Relaxed structures: InN

Superlattices of InN and ScN were built with (0001) interfaces. Each has n planes of In and then n of Sc, and n was varied. Each stands free: its atoms and lattice relaxed, so the two kinds of layer share one in-plane lattice. The two pure crystals are given unstrained, in the same structure.

ScInN2 (P3m1), 1 + 1 superlattice, relaxed in PBEsol (GPAW):
{"group": "P3m1", "cell": {"a": 3.531, "c": 5.444}, "sites": [["In", "1c", "2/3", "1/3", 0.0025], ["N", "1b", "1/3", "2/3", 0.1251], ["N", "1c", "2/3", "1/3", 0.6031], ["Sc", "1b", "1/3", "2/3", 0.5092]]}

ScInN2 (P3m1), 2 + 2 superlattice, relaxed in PBEsol (GPAW) (doubtful):
{"group": "P3m1", "cell": {"a": 3.564, "c": 10.593}, "sites": [["In", "1b", "1/3", "2/3", 0.7452], ["In", "1c", "2/3", "1/3", 0.0103], ["N", "1b", "1/3", "2/3", 0.0669], ["N", "1b", "1/3", "2/3", 0.5378], ["N", "1c", "2/3", "1/3", 0.3088], ["N", "1c", "2/3", "1/3", 0.8021], ["Sc", "1b", "1/3", "2/3", 0.2661], ["Sc", "1c", "2/3", "1/3", 0.5029]]}

ScInN2 (P3m1), 3 + 3 superlattice, relaxed in PBEsol (GPAW) (doubtful):
{"group": "P3m1", "cell": {"a": 3.61, "c": 15.295}, "sites": [["In", "1b", "1/3", "2/3", 0.8369], ["In", "1c", "2/3", "1/3", 0.0166], ["In", "1c", "2/3", "1/3", 0.658], ["N", "1b", "1/3", "2/3", 0.0487], ["N", "1b", "1/3", "2/3", 0.3631], ["N", "1b", "1/3", "2/3", 0.6905], ["N", "1c", "2/3", "1/3", 0.2112], ["N", "1c", "2/3", "1/3", 0.513], ["N", "1c", "2/3", "1/3", 0.87], ["Sc", "1b", "1/3", "2/3", 0.1884], ["Sc", "1b", "1/3", "2/3", 0.4978], ["Sc", "1c", "2/3", "1/3", 0.346]]}

ScInN2 (P3m1), 4 + 4 superlattice, relaxed in PBEsol (GPAW) (doubtful):
{"group": "P3m1", "cell": {"a": 3.615, "c": 20.299}, "sites": [["In", "1b", "1/3", "2/3", 0.6134], ["In", "1b", "1/3", "2/3", 0.8826], ["In", "1c", "2/3", "1/3", 0.0178], ["In", "1c", "2/3", "1/3", 0.7477], ["N", "1b", "1/3", "2/3", 0.0412], ["N", "1b", "1/3", "2/3", 0.2773], ["N", "1b", "1/3", "2/3", 0.504], ["N", "1b", "1/3", "2/3", 0.7722], ["N", "1c", "2/3", "1/3", 0.1632], ["N", "1c", "2/3", "1/3", 0.3918], ["N", "1c", "2/3", "1/3", 0.6371], ["N", "1c", "2/3", "1/3", 0.9072], ["Sc", "1b", "1/3", "2/3", 0.1467], ["Sc", "1b", "1/3", "2/3", 0.3796], ["Sc", "1c", "2/3", "1/3", 0.2649], ["Sc", "1c", "2/3", "1/3", 0.4934]]}
